Y4Pd4AlBi (P4/m)

The starting structure is that of Lu2Pd2Pb (P4/mbm), with Pb replaced by equal parts of Al and Bi and Lu replaced by Y in one ordered arrangement.

How was it computed?
We optimised the atoms and lattice with plane-wave PBE in Quantum ESPRESSO, keeping the symmetry. For comparison we relaxed it with the machine-learned potential MACE-MPA-0.

Computing times, on virtual CPUs of a shared server
Method | k-points | One run
PBE (Quantum ESPRESSO) | 4×4×8 | 2.1 min on 8 CPUs
revTPSS (VASP) | 4×4×8 | not given
MACE-MPA-0 | n/a | under 1 s on 1 CPU
One run is the wall time to compute the 10-atom cell from scratch, at fixed geometry with those k-points, plus any analysis of its bands, orbitals and charges, which differs between methods.

The density of states is a broadened average over interpolated bands, and can be 20% or more from the value at the Fermi level itself. The k-mesh alone can make changes of about 3% in the density of states, so its trend here is hardly resolved.

Where are the atoms?
{"space_group": "P4/m (No. 83)", "abc_angstrom": [7.596, 7.596, 3.883], "angles": [90, 90, 90], "sites": [["Al", "1c", 0.5, 0.5, 0], ["Y", "4k", 0.3285, 0.1814, 0.5], ["Pd", "4j", 0.1443, 0.3882, 0], ["Bi", "1a", 0, 0, 0]]}

What is known of its stability?
At 0 K, local-orbital PW91 in the program SIESTA finds no imaginary vibration at the zone centre.

What does the calculation predict?
Property | PBE | MACE-MPA-0
Formation energy (eV/atom) | −0.854 | −0.869
Volume per atom (Å³) | 22.41 | 22.61
Bulk modulus (GPa) | n/a | 76
Density of states at E_F (states/eV per atom) | 0.57 | n/a
Highest phonon at Γ (cm⁻¹) | n/a | 184

It has no band gap in PBE.